Relaxed structures: AgIn2Ga9

One point defect at a time was put into AgIn2Ga9: Ga vacancy (site 2 of 4); In vacancy. The perfect cell has 24 atoms. Its lattice was held, and the atoms relaxed.

AgIn2Ga9 (P4/mmm), relaxed in r2SCAN:
{"group": "P4/mmm", "cell": {"a": 4.219, "c": 12.928}, "sites": [["Ag", "1a", 0, 0, 0], ["Ga", "1c", 0.5, 0.5, 0], ["Ga", "2e", 0, 0.5, 0.5], ["Ga", "2h", 0.5, 0.5, 0.3261], ["Ga", "4i", 0, 0.5, 0.1523], ["In", "2g", 0, 0, 0.3271]]}

AgIn2Ga9 (P4/mmm), relaxed in PBEsol:
{"group": "P4/mmm", "cell": {"a": 4.215, "c": 12.766}, "sites": [["Ag", "1a", 0, 0, 0], ["Ga", "1c", 0.5, 0.5, 0], ["Ga", "2e", 0, 0.5, 0.5], ["Ga", "2h", 0.5, 0.5, 0.3254], ["Ga", "4i", 0, 0.5, 0.1518], ["In", "2g", 0, 0, 0.327]]}

AgIn2Ga9 (P4/mmm), relaxed in r2SCAN+D3(BJ)-ATM:
{"group": "P4/mmm", "cell": {"a": 4.192, "c": 12.863}, "sites": [["Ag", "1a", 0, 0, 0], ["Ga", "1c", 0.5, 0.5, 0], ["Ga", "2e", 0, 0.5, 0.5], ["Ga", "2h", 0.5, 0.5, 0.3264], ["Ga", "4i", 0, 0.5, 0.1527], ["In", "2g", 0, 0, 0.3272]]}

A neutral Ga vacancy (site 2 of 4) in AgIn2Ga9 (P4/mmm), 24-atom cell, relaxed in r2SCAN:
{"group": "Fmmm", "cell": {"a": 8.437, "b": 8.437, "c": 25.856}, "sites": [["Ag", "8d", 0.25, 0, 0.25], ["Ga", "4b", 0, 0, 0.5], ["Ga", "8c", 0, 0.25, 0.25], ["Ga", "8e", 0.25, 0.25, 0], ["Ga", "8i", 0, 0, 0.177], ["Ga", "8i", 0, 0, 0.3276], ["Ga", "16j", 0.25, 0.25, 0.1693], ["Ga", "16m", 0, 0.2019, 0.4137], ["In", "16n", 0.1938, 0, 0.0783]]}

A neutral Ga vacancy (site 2 of 4) in AgIn2Ga9 (P4/mmm), 24-atom cell, relaxed in PBEsol:
{"group": "Fmmm", "cell": {"a": 8.43, "b": 8.43, "c": 25.531}, "sites": [["Ag", "8d", 0.25, 0, 0.25], ["Ga", "4b", 0, 0, 0.5], ["Ga", "8c", 0, 0.25, 0.25], ["Ga", "8e", 0.25, 0.25, 0], ["Ga", "8i", 0, 0, 0.1766], ["Ga", "8i", 0, 0, 0.3265], ["Ga", "16j", 0.25, 0.25, 0.1699], ["Ga", "16m", 0, 0.2036, 0.4129], ["In", "16n", 0.1962, 0, 0.0785]]}

A neutral Ga vacancy (site 2 of 4) in AgIn2Ga9 (P4/mmm), 24-atom cell, relaxed in r2SCAN+D3(BJ)-ATM:
{"group": "Fmmm", "cell": {"a": 8.385, "b": 8.385, "c": 25.726}, "sites": [["Ag", "8d", 0.25, 0, 0.25], ["Ga", "4b", 0, 0, 0.5], ["Ga", "8c", 0, 0.25, 0.25], ["Ga", "8e", 0.25, 0.25, 0], ["Ga", "8i", 0, 0, 0.1767], ["Ga", "8i", 0, 0, 0.3277], ["Ga", "16j", 0.25, 0.25, 0.1691], ["Ga", "16m", 0, 0.2029, 0.4138], ["In", "16n", 0.1942, 0, 0.0781]]}

A neutral In vacancy in AgIn2Ga9 (P4/mmm), 24-atom cell, relaxed in r2SCAN:
{"group": "I4mm", "cell": {"a": 5.966, "c": 25.856}, "sites": [["Ag", "2a", 0, 0, 0.5212], ["Ag", "2a", 0, 0, 0.9965], ["Ga", "4b", 0, 0.5, 0.0035], ["Ga", "4b", 0, 0.5, 0.1606], ["Ga", "4b", 0, 0.5, 0.318], ["Ga", "8c", 0.229, 0.229, 0.0833], ["Ga", "8c", 0.2355, 0.2355, 0.2415], ["Ga", "8c", 0.2385, 0.2385, 0.4278], ["In", "2a", 0, 0, 0.3389], ["In", "2a", 0, 0, 0.6639], ["In", "2a", 0, 0, 0.841]]}

A neutral In vacancy in AgIn2Ga9 (P4/mmm), 24-atom cell, relaxed in PBEsol:
{"group": "I4mm", "cell": {"a": 5.961, "c": 25.531}, "sites": [["Ag", "2a", 0, 0, 0.5132], ["Ag", "2a", 0, 0, 0.9979], ["Ga", "4b", 0, 0.5, 0.0028], ["Ga", "4b", 0, 0.5, 0.1617], ["Ga", "4b", 0, 0.5, 0.3338], ["Ga", "8c", 0.2345, 0.2345, 0.082], ["Ga", "8c", 0.2366, 0.2366, 0.2432], ["Ga", "8c", 0.2472, 0.2472, 0.4247], ["In", "2a", 0, 0, 0.3361], ["In", "2a", 0, 0, 0.6636], ["In", "2a", 0, 0, 0.829]]}

A neutral In vacancy in AgIn2Ga9 (P4/mmm), 24-atom cell, relaxed in r2SCAN+D3(BJ)-ATM:
{"group": "I4mm", "cell": {"a": 5.929, "c": 25.726}, "sites": [["Ag", "2a", 0, 0, 0.5195], ["Ag", "2a", 0, 0, 0.9974], ["Ga", "4b", 0, 0.5, 0.0032], ["Ga", "4b", 0, 0.5, 0.1608], ["Ga", "4b", 0, 0.5, 0.3207], ["Ga", "8c", 0.2303, 0.2303, 0.0835], ["Ga", "8c", 0.2353, 0.2353, 0.242], ["Ga", "8c", 0.2413, 0.2413, 0.4266], ["In", "2a", 0, 0, 0.3388], ["In", "2a", 0, 0, 0.6643], ["In", "2a", 0, 0, 0.838]]}
